Crystal record: TiAu2Cu (P4mm)

TiAu2Cu was modelled from TaAu2Cu (P4mm) by replacing Ta by Ti.

Method
We optimised the atoms and lattice with plane-wave r2SCAN in our DFT code, keeping the symmetry. We then ran the hybrid HSE06 (our DFT code) on the result.

Computing times, on virtual CPUs of a shared AMD EPYC server
Method | k-points | One run
r2SCAN (our DFT code) | 13×13×5 | 94 s on 1 CPU
MS-PBEl (VASP) | 13×13×5 | not given
MS2 (GPAW) | 13×13×5 | not given
HSE06 (our DFT code) | 11×11×4 | 1.7 min on 6 CPUs
PBEsol+DMFT (w2dynamics) | 16×16×10 | not given
One run is the wall time to compute the 4-atom cell from scratch, at fixed geometry with those k-points, plus any analysis of its bands, orbitals and charges, which differs between methods. DMFT's k-points and times are for primitive cells, which can have fewer atoms, and one run covers its bands and all the iterations of its loop.

The cell's proportions changed by 52% as it relaxed. r2SCAN tends to overstate a metal's moments. The plasma energy is the unscreened one, from the bands' slopes on the Fermi surface, which was sampled on a fine grid of its own, and not on the k-mesh. It is not the plasmon's energy, which is shifted by transitions between bands. Among metals that have been measured, Drude fits to optical data mostly come within 10% of such values for simple and noble metals. They are up to about 40% lower for transition metals and their compounds, and lower still for strongly correlated ones. The mean over directions is a root mean square. Spin-orbit coupling can matter with Au: in tests on metals with 5d elements, it lowered the plasma energy by 5% typically and 17% at most. HSE06 tends to make a metal's bands too wide and its moments too large, so a GGA is often nearer to measurement. Bulk TiAu2Cu was computed with parallel spins. At its relaxed geometry under PBEsol, one antiparallel start ends within 15 meV per magnetic atom, so the true order is left open. That test may not hold for r2SCAN, which finds much larger moments.

Properties
Property | r2SCAN | HSE06
Formation energy (eV/atom) | −0.215 | n/a
Spin moment per atom (μB) | 0.26 | 0.30
Volume per atom (Å³) | 15.87 | n/a
Drude plasma energy (mean over directions), in eV | 4.13 | n/a

It has no band gap in r2SCAN, and the states at the Fermi level are mainly Ti d. It has none in HSE06 either. LDA in the program VASP disagrees on the spin moment per atom, giving 0.08 μB. The force field EAM has no result, as it relaxes the crystal to another structure. Dynamical mean-field theory (PBEsol+DMFT in w2dynamics; U = 3.7 eV and J = 0.57 eV on Ti d) describes the paramagnet at 600 K. Such results depend on U and J. The paramagnet is a Fermi liquid. It has a mass enhancement of 1.4 and no large unscreened d moment.

Stability
At 0 K, PBEsol in our DFT code finds almost no stiffness against one strain.

Structure
Tetragonal, P4mm (No. 99), with a = 3.265 Å, c = 5.955 Å
Cu 1b (1/2, 1/2, 0.236)
Ti 1a (0, 0, 0.993)
Au 1a (0, 0, 0.454), 1b (1/2, 1/2, 0.744)